Computed properties of Hg4PbTe5 (R-3m)

Hg4PbTe5 was derived from Cd4SnTe5 (R-3m; itself made from Pb4SnTe5 by substitution) by replacing Sn by Pb, then replacing Cd by Hg.

Structure relaxed by r2SCAN in our DFT code. Also run on that structure: the hybrid HSE06 (our DFT code). Relaxed separately: PBEsol (our DFT code) and the machine-learned potential PET-OMat-S.

Computing times, on virtual CPUs of a shared AMD EPYC server
Method | k-points | One run
r2SCAN (our DFT code) | 8×8×8 | 2.1 min on 2 CPUs
r2SCAN (VASP) | 8×8×8 | not given
PBEsol (our DFT code) | 8×8×8 | 2.7 min on 1 CPU
r2SCAN+SOC (our DFT code) | 8×8×8 | 3.4 min on 6 CPUs
HSE06 (our DFT code) | 8×8×8 | 3 min on 16 CPUs
HISS (our DFT code) | 8×8×8 | 3 min on 16 CPUs
PET-OMat-S | n/a | under 1 s on 1 CPU
One run is the wall time to compute the 10-atom cell from scratch, at fixed geometry with those k-points, plus any analysis of its bands, orbitals and charges, which differs between methods.

A machine-learned potential finds that this structure, once disturbed, distorts and gains at least 70 meV per atom. HSE06 tends to make a metal's bands too wide and its moments too large, so a GGA is often nearer to measurement. The density of states is a broadened average over interpolated bands, and can be 20% or more from the value at the Fermi level itself.

Property | r2SCAN | HSE06 | PBEsol | PET-OMat-S
Formation energy (eV/atom) | −0.131 | n/a | −0.113 | −0.067
Volume per atom (Å³) | 29.49 | n/a | 28.22 | 30.31
Density of states at E_F (states/eV per atom) | 0.44 | 0.35 | 0.49 | n/a

It has no band gap in r2SCAN, and the states at the Fermi level are mainly Te p. It has none in HSE06 or HISS either.

At 0 K, PET-OMat-S finds it unstable, with imaginary vibration at the zone centre (down to 59i cm⁻¹).

Trigonal, R-3m (No. 166, hexagonal axes), with a = 4.354 Å, c = 53.882 Å
Hg 6c (0, 0, 0.4035), 6c (0, 0, 0.1988)
Pb 3a (0, 0, 0)
Te 6c (0, 0, 0.2970), 3b (0, 0, 1/2), 6c (0, 0, 0.1010)